Relaxed structures: Mo4Se3Te5

The amount of As in Mo4Se3Te5 was varied, by putting it in place of one Te atom (site 3 of 5) in cells of 48, 24 and 12 atoms. In each cell the atoms and the lattice relaxed.

As substituting for Te (site 3 of 5) in Mo4Se3Te5 (Cm), 5% As, relaxed in rVV10:
48
Lattice="-1.2793 -7.0135 5.9336 1.2795 -7.0135 -5.9335 12.8642 1.753 5.7396" pbc="T T T"
Te 2.476 -7.013 -3.597
As 5.916 -7.014 -2.849
Mo 3.901 -7.014 -1.235
Mo 3.897 -3.495 -1.173
Te 1.845 -8.769 -0.629
Te 1.845 -5.258 -0.628
Te 1.831 -1.75 -0.628
Se 8.875 -7.014 -0.303
Se 8.88 -3.509 -0.29
Se 5.278 -8.755 0.079
Se 5.278 -5.272 0.079
Se 12.147 -7.014 0.409
Mo 10.313 -8.763 0.963
Mo 10.315 -5.265 0.963
Mo 3.266 -12.322 1.733
Mo 3.287 -8.767 1.711
Mo 3.286 -5.26 1.711
Mo 3.265 -1.705 1.733
Te 1.261 -7.014 2.345
Te 1.266 -10.521 2.353
Te 1.266 -3.506 2.353
Te 8.097 -8.77 2.612
Te 8.098 -5.258 2.613
Te 8.079 -1.738 2.623
Te 4.832 -10.556 3.131
Te 4.843 -7.014 3.135
Te 4.832 -3.471 3.131
Te 11.651 -8.768 3.39
Te 11.648 -5.259 3.392
Te 11.656 -1.755 3.391
Mo 9.635 -10.526 4.071
Mo 9.635 -7.015 4.075
Mo 9.633 -3.5 4.071
Mo 9.644 -0.001 4.075
Mo 2.612 -7.013 4.746
Mo 2.617 -3.518 4.761
Te 0.552 -5.264 5.306
Se 7.6 -7.014 5.646
Se 7.6 -3.506 5.644
Se 3.987 -8.748 6.063
Se 3.987 -5.279 6.063
Se 10.859 -10.519 6.34
Se 10.859 -7.014 6.343
Se 10.86 -3.508 6.34
Mo 9.028 -8.767 6.906
Mo 9.028 -5.26 6.905
Te 6.801 -5.275 8.557
Te 10.377 -5.259 9.323

As substituting for Te (site 3 of 5) in Mo4Se3Te5 (Cm), 10% As, relaxed in rVV10:
24
Lattice="-1.2723 -3.5027 5.9324 1.2749 -3.5022 -5.9315 12.7639 1.7448 5.7303" pbc="T T T"
Te 2.501 -3.499 -3.599
Mo 3.919 -3.499 -1.226
Te 1.85 -5.252 -0.632
Te 1.848 -1.749 -0.633
Se 8.773 -3.512 -0.301
Se 5.276 -1.757 0.102
Mo 10.207 -1.763 0.966
Mo 3.289 -5.284 1.725
Mo 3.287 -1.714 1.724
Te 1.276 -3.5 2.352
Te 7.99 -5.28 2.624
Te 7.991 -1.745 2.623
Te 4.833 -3.499 3.124
As 4.624 0.004 3.072
Te 11.557 -1.762 3.387
Mo 9.537 -3.512 4.067
Mo 9.55 -0.008 4.077
Mo 2.632 -3.5 4.755
Se 7.507 -3.513 5.64
Se 4.002 -1.739 6.034
Se 10.764 -3.511 6.335
Se 10.766 -0.01 6.343
Mo 8.932 -1.759 6.898
Te 10.286 -1.757 9.318

As substituting for Te (site 3 of 5) in Mo4Se3Te5 (Cm), 20% As, relaxed in rVV10:
12
Lattice="0 3.5045 0 -0.8567 0 6.0058 12.5253 -1.7523 6.7442" pbc="T T T"
Te 1.408 0 2.255
As 4.788 0 2.738
Mo 2.968 0 4.536
Mo 9.208 0 5.309
Te 0.947 1.752 5.257
Se 4.412 1.752 5.733
Se 7.297 0 7.022
Se 10.595 0 7.487
Mo 2.558 1.752 7.518
Mo 8.805 1.752 8.176
Te 6.707 1.752 9.972
Te 10.317 1.752 10.496
